Relaxed structures: Ti5W3CN3

Hydrostatic pressure was applied to Ti5W3CN3. The atoms and the lattice relaxed at each pressure.

Ti5W3CN3 (Imm2), unstable to distortion according to a learned potential, relaxed in PBEsol (VASP):
{"group": "Imm2", "cell": {"a": 6.031, "b": 6.96, "c": 6.956}, "sites": [["C", "2a", 0, 0, 0.7472], ["N", "2b", 0, 0.5, 0.2497], ["N", "4c", 0.2476, 0.5, 0.7521], ["Ti", "2a", 0, 0, 0.456], ["Ti", "8e", 0.2499, 0.2069, 0.7503], ["W", "2a", 0, 0, 0.0411], ["W", "2b", 0, 0.5, 0.5385], ["W", "2b", 0, 0.5, 0.9621]]}

Ti5W3CN3 (Imm2), at 2 GPa, relaxed in r2SCAN (VASP):
{"group": "Imm2", "cell": {"a": 6.063, "b": 6.979, "c": 6.985}, "sites": [["C", "2a", 0, 0, 0.747], ["N", "2b", 0, 0.5, 0.2501], ["N", "4c", 0.2474, 0.5, 0.7523], ["Ti", "2a", 0, 0, 0.4568], ["Ti", "8e", 0.2495, 0.2077, 0.7502], ["W", "2a", 0, 0, 0.0393], ["W", "2b", 0, 0.5, 0.5373], ["W", "2b", 0, 0.5, 0.9642]]}

Ti5W3CN3 (Imm2), at 2 GPa, relaxed in PBEsol (VASP):
{"group": "Imm2", "cell": {"a": 6.016, "b": 6.937, "c": 6.944}, "sites": [["C", "2a", 0, 0, 0.747], ["N", "2b", 0, 0.5, 0.2498], ["N", "4c", 0.2478, 0.5, 0.7522], ["Ti", "2a", 0, 0, 0.456], ["Ti", "8e", 0.2499, 0.2069, 0.7503], ["W", "2a", 0, 0, 0.0409], ["W", "2b", 0, 0.5, 0.5385], ["W", "2b", 0, 0.5, 0.9623]]}

Ti5W3CN3 (Imm2), at 4 GPa, relaxed in r2SCAN (VASP):
{"group": "Imm2", "cell": {"a": 6.047, "b": 6.958, "c": 6.973}, "sites": [["C", "2a", 0, 0, 0.7468], ["N", "2b", 0, 0.5, 0.2502], ["N", "4c", 0.2475, 0.5, 0.7523], ["Ti", "2a", 0, 0, 0.4569], ["Ti", "8e", 0.2496, 0.2077, 0.7502], ["W", "2a", 0, 0, 0.0392], ["W", "2b", 0, 0.5, 0.5374], ["W", "2b", 0, 0.5, 0.9643]]}

Ti5W3CN3 (Imm2), at 4 GPa, relaxed in PBEsol (VASP):
{"group": "Imm2", "cell": {"a": 6.001, "b": 6.915, "c": 6.931}, "sites": [["C", "2a", 0, 0, 0.7468], ["N", "2b", 0, 0.5, 0.2499], ["N", "4c", 0.2479, 0.5, 0.7523], ["Ti", "2a", 0, 0, 0.4561], ["Ti", "8e", 0.25, 0.207, 0.7503], ["W", "2a", 0, 0, 0.0407], ["W", "2b", 0, 0.5, 0.5385], ["W", "2b", 0, 0.5, 0.9624]]}

Ti5W3CN3 (Imm2), at 8 GPa, relaxed in r2SCAN (VASP):
{"group": "Imm2", "cell": {"a": 6.018, "b": 6.917, "c": 6.949}, "sites": [["C", "2a", 0, 0, 0.7464], ["N", "2b", 0, 0.5, 0.2503], ["N", "4c", 0.2478, 0.5, 0.7525], ["Ti", "2a", 0, 0, 0.4569], ["Ti", "8e", 0.2496, 0.2077, 0.7502], ["W", "2a", 0, 0, 0.039], ["W", "2b", 0, 0.5, 0.5375], ["W", "2b", 0, 0.5, 0.9643]]}

Ti5W3CN3 (Imm2), at 8 GPa, relaxed in PBEsol (VASP):
{"group": "Imm2", "cell": {"a": 5.973, "b": 6.875, "c": 6.908}, "sites": [["C", "2a", 0, 0, 0.7464], ["N", "2b", 0, 0.5, 0.25], ["N", "4c", 0.2481, 0.5, 0.7524], ["Ti", "2a", 0, 0, 0.4562], ["Ti", "8e", 0.25, 0.293, 0.2503], ["W", "2a", 0, 0, 0.0404], ["W", "2b", 0, 0.5, 0.5386], ["W", "2b", 0, 0.5, 0.9625]]}
